Orthorhombic LuGaPAs from first principles

LuGaPAs was built from InAlPAs (Pmm2; itself made from In2PAs by substitution) by replacing In by Lu, then replacing Al by Ga.

Method
Structure relaxed by PBEsol in the program VASP. Also run on that structure: the hybrid HSE06@PBE (GPAW) and LAK (VASP). Relaxed separately: the machine-learned potential MACE-MPA-0.

Computing times, on virtual CPUs of a shared server
Method | k-points | One run
PBEsol (VASP) | 9×9×6 | not given
LAK (VASP) | 9×9×6 | not given
HSE06@PBE (GPAW) | 5×5×3 | 97 s on 2 CPUs
MACE-MPA-0 | n/a | under 1 s on 1 CPU
One run is the wall time to compute the 4-atom cell from scratch, at fixed geometry with those k-points, plus any analysis of its bands, orbitals and charges, which differs between methods.

The HSE06@PBE k-mesh misses a band edge, which was reached by a step of 0.42 eV along the PBEsol bands. The formation energy's elemental references include orthorhombic P.

Structure
data_LuGaPAs
_symmetry_space_group_name_H-M 'Pmm2'
_symmetry_Int_Tables_number 25
_cell_length_a 4.049
_cell_length_b 4.126
_cell_length_c 6.106
_cell_angle_alpha 90
_cell_angle_beta 90
_cell_angle_gamma 90
loop_
_atom_site_label
_atom_site_fract_x
_atom_site_fract_y
_atom_site_fract_z
Ga1 0.5 0 0.742
P1 0 0 0.5278
As1 0.5 0.5 0.9695
Lu1 0 0.5 0.2606

Lu has 2 As at 2.69 and 2 P at 2.63 Å; Ga has 2 As at 2.49 and 2 P at 2.41 Å.

Properties
Property | Method and value
Band gap (eV) | PBEsol gives 0.11, HSE06@PBE gives 0.91, LAK gives 0.76
Formation energy (eV/atom) | PBEsol gives −0.508, MACE-MPA-0 gives −0.550
Volume per atom (Å³) | PBEsol gives 25.50, MACE-MPA-0 gives 25.85
Harmonic-mean electron mass (m_e) | LAK gives 0.393
Harmonic-mean hole mass (m_e) | LAK gives 0.72
Highest TO phonon at Γ (cm⁻¹) | PBEsol gives 312, MACE-MPA-0 gives 288

Stability
At 0 K, PBEsol finds it unstable against strain.